Relaxed structures: Ti5O9

In Ti5O9, one Ti atom in 10 (site 6 of 6) was replaced by Zr or La. All runs used one cell of 28 atoms, in which the atoms and the lattice relaxed.

Ti5O9 (P-1), spin-polarized, relaxed in r2SCAN+D3(BJ)-ATM:
{"group": "P-1", "cell": {"a": 5.564, "b": 7.097, "c": 8.456, "alpha": 69.68, "beta": 75.39, "gamma": 71.48}, "sites": [["O", "2i", 0.0856, 0.6349, 0.3671], ["O", "2i", 0.0924, 0.6546, 0.6747], ["O", "2i", 0.1246, 0.6473, 0.0206], ["O", "2i", 0.188, 0.0308, 0.5419], ["O", "2i", 0.2169, 0.0121, 0.204], ["O", "2i", 0.2396, 0.0383, 0.8636], ["O", "2i", 0.4188, 0.3031, 0.9184], ["O", "2i", 0.428, 0.3043, 0.5805], ["O", "2i", 0.4828, 0.3069, 0.2392], ["Ti", "1d", 0.5, 0, 0], ["Ti", "1e", 0.5, 0.5, 0], ["Ti", "2i", 0.1508, 0.3449, 0.7934], ["Ti", "2i", 0.1528, 0.8446, 0.7962], ["Ti", "2i", 0.2175, 0.329, 0.4177], ["Ti", "2i", 0.229, 0.8255, 0.4236]]}

Zr substituting for Ti (site 6 of 6) in Ti5O9 (P-1), 1 in 10, spin-polarized, relaxed in r2SCAN:
{"group": "P-1", "cell": {"a": 5.636, "b": 7.199, "c": 8.533, "alpha": 69.59, "beta": 74.63, "gamma": 71.35}, "sites": [["O", "2i", 0.0867, 0.634, 0.367], ["O", "2i", 0.089, 0.6507, 0.676], ["O", "2i", 0.1189, 0.66, 0.0154], ["O", "2i", 0.1824, 0.0368, 0.5405], ["O", "2i", 0.2185, 0.0063, 0.2059], ["O", "2i", 0.2426, 0.0361, 0.8628], ["O", "2i", 0.4108, 0.2979, 0.9151], ["O", "2i", 0.4241, 0.3044, 0.5794], ["O", "2i", 0.4876, 0.2998, 0.2452], ["Ti", "1d", 0.5, 0, 0], ["Ti", "2i", 0.1364, 0.8604, 0.7832], ["Ti", "2i", 0.1477, 0.3355, 0.7924], ["Ti", "2i", 0.2149, 0.3294, 0.4197], ["Ti", "2i", 0.2324, 0.8177, 0.4317], ["Zr", "1e", 0.5, 0.5, 0]]}

Zr substituting for Ti (site 6 of 6) in Ti5O9 (P-1), 1 in 10, spin-polarized, relaxed in PBEsol (doubtful):
{"group": "P-1", "cell": {"a": 5.586, "b": 7.186, "c": 8.505, "alpha": 69.36, "beta": 74.34, "gamma": 71.31}, "sites": [["O", "2i", 0.0875, 0.6335, 0.365], ["O", "2i", 0.0879, 0.6512, 0.6776], ["O", "2i", 0.1157, 0.6603, 0.0147], ["O", "2i", 0.1841, 0.037, 0.5403], ["O", "2i", 0.2198, 0.0111, 0.2048], ["O", "2i", 0.2402, 0.0375, 0.8615], ["O", "2i", 0.4168, 0.298, 0.9127], ["O", "2i", 0.4287, 0.3067, 0.5778], ["O", "2i", 0.4864, 0.2987, 0.2453], ["Ti", "1d", 0.5, 0, 0], ["Ti", "2i", 0.1383, 0.857, 0.785], ["Ti", "2i", 0.1556, 0.3365, 0.7903], ["Ti", "2i", 0.2139, 0.3304, 0.4242], ["Ti", "2i", 0.2215, 0.82, 0.4327], ["Zr", "1e", 0.5, 0.5, 0]]}

Zr substituting for Ti (site 6 of 6) in Ti5O9 (P-1), 1 in 10, spin-polarized, relaxed in HSE06:
{"group": "P-1", "cell": {"a": 5.661, "b": 7.159, "c": 8.551, "alpha": 69.73, "beta": 75.01, "gamma": 71.28}, "sites": [["O", "2i", 0.0723, 0.6439, 0.3683], ["O", "2i", 0.0981, 0.6454, 0.6788], ["O", "2i", 0.1172, 0.6526, 0.0301], ["O", "2i", 0.1861, 0.0257, 0.5371], ["O", "2i", 0.2316, 0.003, 0.2046], ["O", "2i", 0.2469, 0.0369, 0.867], ["O", "2i", 0.4039, 0.2962, 0.918], ["O", "2i", 0.4345, 0.2987, 0.5844], ["O", "2i", 0.4832, 0.3059, 0.2414], ["Ti", "1d", 0.5, 0, 0], ["Ti", "2i", 0.1439, 0.3439, 0.7889], ["Ti", "2i", 0.1465, 0.8553, 0.7876], ["Ti", "2i", 0.2156, 0.3262, 0.4181], ["Ti", "2i", 0.2347, 0.827, 0.4204], ["Zr", "1e", 0.5, 0.5, 0]]}

La substituting for Ti (site 6 of 6) in Ti5O9 (P-1), 1 in 10, spin-polarized, relaxed in r2SCAN:
{"group": "P-1", "cell": {"a": 5.704, "b": 7.289, "c": 8.748, "alpha": 68.37, "beta": 72.86, "gamma": 71.48}, "sites": [["La", "1e", 0.5, 0.5, 0], ["O", "2i", 0.0775, 0.6792, 0.004], ["O", "2i", 0.0807, 0.645, 0.6727], ["O", "2i", 0.0936, 0.6324, 0.3613], ["O", "2i", 0.1716, 0.0402, 0.539], ["O", "2i", 0.2216, 0.009, 0.2096], ["O", "2i", 0.2366, 0.0312, 0.8622], ["O", "2i", 0.4181, 0.2872, 0.8925], ["O", "2i", 0.4243, 0.3007, 0.5797], ["O", "2i", 0.4934, 0.7267, 0.7273], ["Ti", "1d", 0.5, 0, 0], ["Ti", "2i", 0.1335, 0.8714, 0.7839], ["Ti", "2i", 0.1517, 0.3382, 0.7895], ["Ti", "2i", 0.222, 0.3269, 0.4263], ["Ti", "2i", 0.2298, 0.8185, 0.4296]]}

La substituting for Ti (site 6 of 6) in Ti5O9 (P-1), 1 in 10, spin-polarized, relaxed in PBEsol (doubtful):
{"group": "P-1", "cell": {"a": 5.646, "b": 7.277, "c": 8.689, "alpha": 68.47, "beta": 73.0, "gamma": 71.63}, "sites": [["La", "1e", 0.5, 0.5, 0], ["O", "2i", 0.0762, 0.6806, 0.0049], ["O", "2i", 0.0833, 0.6453, 0.6739], ["O", "2i", 0.0939, 0.6334, 0.3616], ["O", "2i", 0.1731, 0.042, 0.538], ["O", "2i", 0.225, 0.0115, 0.2086], ["O", "2i", 0.241, 0.0299, 0.8633], ["O", "2i", 0.4221, 0.2843, 0.8953], ["O", "2i", 0.4279, 0.3025, 0.5793], ["O", "2i", 0.4946, 0.7258, 0.7276], ["Ti", "1d", 0.5, 0, 0], ["Ti", "2i", 0.1344, 0.8685, 0.7841], ["Ti", "2i", 0.1534, 0.3392, 0.7876], ["Ti", "2i", 0.2204, 0.3299, 0.4277], ["Ti", "2i", 0.2227, 0.8208, 0.4327]]}

La substituting for Ti (site 6 of 6) in Ti5O9 (P-1), 1 in 10, spin-polarized, relaxed in r2SCAN+D3(BJ)-ATM:
{"group": "P-1", "cell": {"a": 5.686, "b": 7.257, "c": 8.733, "alpha": 68.45, "beta": 72.91, "gamma": 71.68}, "sites": [["La", "1e", 0.5, 0.5, 0], ["O", "2i", 0.0767, 0.6779, 0.0037], ["O", "2i", 0.0812, 0.6461, 0.6726], ["O", "2i", 0.0937, 0.6329, 0.3611], ["O", "2i", 0.1724, 0.0398, 0.5389], ["O", "2i", 0.2225, 0.0105, 0.2098], ["O", "2i", 0.2353, 0.0308, 0.8624], ["O", "2i", 0.4205, 0.2874, 0.8908], ["O", "2i", 0.4243, 0.3014, 0.5791], ["O", "2i", 0.4937, 0.7269, 0.7275], ["Ti", "1d", 0.5, 0, 0], ["Ti", "2i", 0.1326, 0.8692, 0.7835], ["Ti", "2i", 0.152, 0.3366, 0.7896], ["Ti", "2i", 0.2217, 0.327, 0.4258], ["Ti", "2i", 0.2309, 0.8187, 0.4292]]}

La substituting for Ti (site 6 of 6) in Ti5O9 (P-1), 1 in 10, spin-polarized, relaxed in HSE06:
{"group": "P-1", "cell": {"a": 5.757, "b": 7.381, "c": 8.764, "alpha": 67.39, "beta": 71.95, "gamma": 70.76}, "sites": [["La", "1e", 0.5, 0.5, 0], ["O", "2i", 0.0795, 0.6435, 0.363], ["O", "2i", 0.0815, 0.6819, 0.0057], ["O", "2i", 0.0829, 0.6351, 0.6695], ["O", "2i", 0.1763, 0.0276, 0.5385], ["O", "2i", 0.2134, 0.0054, 0.216], ["O", "2i", 0.232, 0.0378, 0.8604], ["O", "2i", 0.4071, 0.2909, 0.8944], ["O", "2i", 0.4393, 0.2965, 0.583], ["O", "2i", 0.4775, 0.73, 0.7315], ["Ti", "1d", 0.5, 0, 0], ["Ti", "2i", 0.1442, 0.8829, 0.7866], ["Ti", "2i", 0.1523, 0.3462, 0.7877], ["Ti", "2i", 0.2224, 0.3286, 0.4269], ["Ti", "2i", 0.2282, 0.8219, 0.4288]]}
